Computed properties of CsMg2Cd2Bi3 (P4mm)

This crystal was built from CsMg2Cd2As3 (P4mm) by replacing As by Bi.

Method
We optimised the atoms and lattice with plane-wave r2SCAN in VASP, keeping the symmetry. We then ran the hybrid HSE06 (VASP) on the result. For comparison we relaxed it with PBEsol (VASP) and the machine-learned potential PET-OMat-S.

Computing times, on virtual CPUs of a shared Intel Xeon server
Method | k-points | One run
r2SCAN (VASP) | 6×6×3 | 4.3 min on 1 CPU
PBEsol (VASP) | 6×6×3 | 2 min on 1 CPU
M05-2X (VASP) | 4×4×2 | 4.4 min on 16 CPUs
HSE06 (VASP) | 4×4×2 | 4 min on 16 CPUs
PET-OMat-S | n/a | under 1 s on 1 CPU
One run is the wall time to compute the 8-atom cell from scratch, at fixed geometry with those k-points, plus any analysis of its bands, orbitals and charges, which differs between methods.

Spin-orbit coupling is left out of the properties listed below, though the crystal holds Bi.

Structure
The crystal is tetragonal, P4mm (No. 99), with a = 4.833 Å, c = 11.644 Å. Its sites are Mg 2c (0, 1/2, 0.3352); Bi 1a (0, 0, 0.4902), 1b (1/2, 1/2, 0.1970), 1b (1/2, 1/2, 0.8063); Cd 2c (0, 1/2, 0.6602); Cs 1a (0, 0, 0.0010).

Stability
At 0 K, r2SCAN finds a vibration that is very soft or unstable, though PBEsol finds no imaginary vibration at the zone centre.

Properties
Property | Method and value
Band gap (eV) | r2SCAN gives 0.23, HSE06 gives 0.48, PBEsol gives 0.00
Formation energy (eV/atom) | r2SCAN gives −0.345, PBEsol gives −0.240, PET-OMat-S gives −0.224
Volume per atom (Å³) | r2SCAN gives 34.00, PBEsol gives 32.60, PET-OMat-S gives 35.41
Bulk modulus (GPa) | PBEsol gives 23, PET-OMat-S gives 17
Shear modulus (GPa) | PBEsol gives 7, PET-OMat-S gives 6
Debye temperature from elasticity (K) | PBEsol gives 109, PET-OMat-S gives 104

The r2SCAN gap is so narrow that the bands may be crossed or inverted. M05-2X typically makes a semiconductor's gap 2.1 eV too wide. The hybrid M05-2X in the program VASP disagrees on the band gap, giving 2.83 eV.